Crystal record: Cd4CoCu3 (P4/mmm)

Cd4CoCu3 was derived from Mg4IrCu3 (P4/mmm) by replacing Ir by Co, then replacing Mg by Cd.

Method
VASP relaxed the cell in PBEsol, with PBE PAW potentials (Co, Cu, Cd), a 500 eV cutoff, Gaussian smearing of 0.1 eV. That geometry also served for the hybrid HSE06 (our DFT code).

Computing times, on virtual CPUs of a shared AMD EPYC server
Method | k-points | One run
PBEsol (VASP) | 8×8×6 | not given
r2SCAN-L (VASP) | 8×8×6 | not given
r2SCAN (our DFT code) | 8×8×6 | 71 s on 1 CPU
HSE06 (our DFT code) | 8×8×6 | 48 s on 16 CPUs
HSEsol (our DFT code) | 8×8×6 | 45 s on 16 CPUs
PBEsol+DMFT (w2dynamics) | 8×8×6 | not given
One run is the wall time to compute the 8-atom cell from scratch, at fixed geometry with those k-points, plus any analysis of its bands, orbitals and charges, which differs between methods. DMFT's k-points and times are for primitive cells, which can have fewer atoms, and one run covers its bands and all the iterations of its loop.

A machine-learned potential finds that this structure, once disturbed, distorts and gains at least 8 meV per atom. The anisotropy is the energy with the spins across an axis, as a mean over such directions, less that with them along it. Here that axis is the crystal's main axis of symmetry. It is the spin-orbit part alone, with no dipolar or shape energy, for a perfectly ordered crystal at 0 K, from the magnetic force theorem on a finer k-mesh than the one listed (in the first method, 15×15×10). In tests on 17 metals, PBEsol gave the measured sign for 16, but came within a factor of two for only 10. HSE06 tends to make a metal's bands too wide and its moments too large, so a GGA is often nearer to measurement. Bulk Cd4CoCu3 (Cd4CoCu3) was computed with parallel spins. At its relaxed geometry under PBEsol, one antiparallel start ends within 15 meV per magnetic atom, so the true order is left open.

Properties
Property | PBEsol | HSE06
Formation energy (eV/atom) | 0.138 | n/a
Spin moment per atom (μB) | 0.13 | 0.24
Volume per atom (Å³) | 15.20 | n/a
Magnetocrystalline anisotropy (positive for an easy axis), in meV/atom | 0.023 | n/a

It has no band gap in PBEsol. It has none in HSE06 or HSEsol either. Dynamical mean-field theory (PBEsol+DMFT in w2dynamics; U = 7.3 eV and J = 0.88 eV on Co d) describes the paramagnet at 600 K. Such results depend on U and J. The paramagnet is a Fermi liquid. It has a mass enhancement of 1.9 and unscreened d moments of up to 0.8 μB.

Stability
At 0 K, PBEsol in our DFT code finds no imaginary vibration at the zone centre, though the machine-learned potential PET-OMat-S finds it unstable, with imaginary vibration in a supercell of 64 atoms (down to 35i cm⁻¹). In PBEsol it is unstable against its elements.

Structure
Tetragonal, P4/mmm (No. 123), with a = 4.416 Å, c = 6.237 Å
Cd 4i (0, 1/2, 0.248)
Cu 1b (0, 0, 1/2), 1c (1/2, 1/2, 0), 1d (1/2, 1/2, 1/2)
Co 1a (0, 0, 0)